Orthorhombic Sc8Si4CN from first principles

This crystal was built from Sc4Ge2N (I4/mmm) by replacing Ge by Si, then replacing 50% of the N by C in an ordered pattern.

How was it computed?
Structure relaxed by r2SCAN in the program VASP. Relaxed separately: PBEsol (VASP) and the machine-learned potential MACE-MPA-0.

Computing times, on virtual CPUs of a shared Intel Xeon server
Method | k-points | One run
r2SCAN (VASP) | 5×5×5 | 4.2 min on 4 CPUs
PBEsol (VASP) | 5×5×5 | 3.4 min on 2 CPUs
MS-PBEl (VASP) | 5×5×5 | 6.9 min on 2 CPUs
MACE-MPA-0 | n/a | under 1 s on 1 CPU
One run is the wall time to compute the 14-atom cell from scratch, at fixed geometry with those k-points, plus any analysis of its bands, orbitals and charges, which differs between methods.

The formation energy's elemental references include diamond-cubic C. The density of states is a broadened average over interpolated bands, and can be 20% or more from the value at the Fermi level itself.

Where are the atoms?
data_Sc8Si4CN
_symmetry_space_group_name_H-M 'Cmmm'
_symmetry_Int_Tables_number 65
_cell_length_a 6.052
_cell_length_b 14.142
_cell_length_c 6.051
_cell_angle_alpha 90
_cell_angle_beta 90
_cell_angle_gamma 90
loop_
_atom_site_label
_atom_site_fract_x
_atom_site_fract_y
_atom_site_fract_z
C1 0 0 0
N1 0 0.5 0.5
Sc1 0.2518 0 0.2518
Sc2 0 0.164 0
Sc3 0 0.3347 0.5
Si1 0 0.3609 0
Si2 0 0.1394 0.5

What does the calculation predict?
Property | r2SCAN | PBEsol | MACE-MPA-0
Formation energy (eV/atom) | −0.965 | −0.906 | −0.873
Volume per atom (Å³) | 18.50 | 17.97 | 18.10
Bulk modulus (GPa) | n/a | n/a | 102
Density of states within 0.4 eV of E_F (states/eV per atom) | 0.52 | 0.53 | n/a

It has no band gap in r2SCAN, and the states at the Fermi level are mainly Sc d.

What is known of its stability?
At 0 K, MACE-MPA-0 finds no imaginary vibration in a supercell of 56 atoms.